Tetragonal LaPt2Ni from first principles

This crystal was modelled from YPt2Ni (P4/mmm) by replacing Y by La.

How was it computed?
The geometry is from r2SCAN (VASP, 500 eV cutoff) under symmetry constraints. Values from PBEsol (VASP) and the machine-learned potential PET-OMat-S follow a separate relaxation.

Computing times, on virtual CPUs of a shared Intel Xeon server
Method | k-points | One run
r2SCAN (VASP) | 9×9×9 | 3.8 min on 1 CPU
PBEsol (VASP) | 9×9×9 | 82 s on 1 CPU
r2SCAN+SOC (VASP) | 9×9×9 | 6.1 min on 4 CPUs
MS2 (VASP) | 9×9×9 | 3.8 min on 2 CPUs
PET-OMat-S | n/a | under 1 s on 1 CPU
One run is the wall time to compute the 4-atom cell from scratch, at fixed geometry with those k-points, plus any analysis of its bands, orbitals and charges, which differs between methods.

The properties listed below are for a state with no moment on Ni. The density of states is a broadened average over interpolated bands, and can be 20% or more from the value at the Fermi level itself.

Where are the atoms?
data_LaPt2Ni
_symmetry_space_group_name_H-M 'P4/mmm'
_symmetry_Int_Tables_number 123
_cell_length_a 4.094
_cell_length_b 4.094
_cell_length_c 4.223
_cell_angle_alpha 90
_cell_angle_beta 90
_cell_angle_gamma 90
loop_
_atom_site_label
_atom_site_fract_x
_atom_site_fract_y
_atom_site_fract_z
Ni1 0.5 0.5 0
La1 0 0 0
Pt1 0 0.5 0.5

What does the calculation predict?
Formation energy (eV/atom): r2SCAN gives −0.640, PBEsol gives −0.597, PET-OMat-S gives −0.624
Volume per atom (Å³): r2SCAN gives 17.70, PBEsol gives 17.11, PET-OMat-S gives 17.99
Bulk modulus (GPa): r2SCAN gives 142, PBEsol gives 154, PET-OMat-S gives 132
Density of states at E_F (states/eV per atom): r2SCAN gives 0.76, PBEsol gives 0.77
Shear modulus (GPa): r2SCAN gives 51, PBEsol gives 58, PET-OMat-S gives 49
Debye temperature from elasticity (K): r2SCAN gives 246, PBEsol gives 262, PET-OMat-S gives 242

It has no band gap in r2SCAN, and the states at the Fermi level are mainly Ni d and Pt d.

What is known of its stability?
At 0 K, PET-OMat-S finds no imaginary vibration in a supercell of 32 atoms.